Crystal record: K3Tl2InI6 (Cm)

This crystal was modelled from KTlI2 (R3m) by replacing 33.3% of the Tl by In in an ordered pattern.

HSE06: hybrid DFT (our DFT code), gave the structure
r2SCAN: meta-GGA DFT (our DFT code), relaxed for itself
SevenNet-l3i5: machine-learned potential, relaxed for itself

Computing times, on virtual CPUs of a shared AMD EPYC server
Method | k-points | One run
HSE06 (our DFT code) | 2×2×2 | 67 s on 2 CPUs
r2SCAN (our DFT code) | 4×4×3 | 2.7 min on 2 CPUs
MS2 (GPAW) | 4×4×3 | not given
DD-r2SCANH (VASP) | 2×2×2 | not given
SevenNet-l3i5 | n/a | under 1 s on 1 CPU
One run is the wall time to compute the 12-atom cell from scratch, at fixed geometry with those k-points, plus any analysis of its bands, orbitals and charges, which differs between methods. One run of DD-r2SCANH (VASP) leaves out the run for its permittivity. Semilocal runs correct the energies, forces and stresses of HSE06 (our DFT code) for a coarse k-mesh, and a single run's time leaves them out.

Spin-orbit coupling is left out of the properties listed below, though the crystal holds I and Tl. The formation energy's elemental references include the I2 molecule. The HSE06 k-mesh is coarse, which can put its gap about 0.05 eV off.

Monoclinic, Cm (No. 8), with a = 8.523 Å, b = 14.762 Å, c = 9.136 Å, β = 108.1°
K 4b (0.333, 0.3332, 0.000), 2a (0.334, 0, 0.000)
I 2a (0.752, 0, 0.252), 4b (0.250, 0.1659, 0.252), 4b (0.082, 0.1662, 0.744), 2a (0.580, 0, 0.744)
In 2a (0.165, 0, 0.496)
Tl 4b (0.165, 1/3, 0.496)

Property | Method and value
Band gap (eV) | HSE06 gives 3.26, r2SCAN gives 2.93
Formation energy (eV/atom) | HSE06 gives −1.185, r2SCAN gives −1.280, SevenNet-l3i5 gives −1.140
Volume per atom (Å³) | HSE06 gives 45.52, r2SCAN gives 44.51, SevenNet-l3i5 gives 45.70
Bulk modulus (GPa) | SevenNet-l3i5 gives 14
Harmonic-mean electron mass (m_e) | r2SCAN gives 0.375
Harmonic-mean hole mass (m_e) | r2SCAN gives 1.58

In HSE06 the gap is nearly direct in this ordered cell. The hybrid DD-r2SCANH in the program VASP disagrees on the band gap, giving 4.23 eV.

At 0 K, HSE06 finds no imaginary vibration at the zone centre.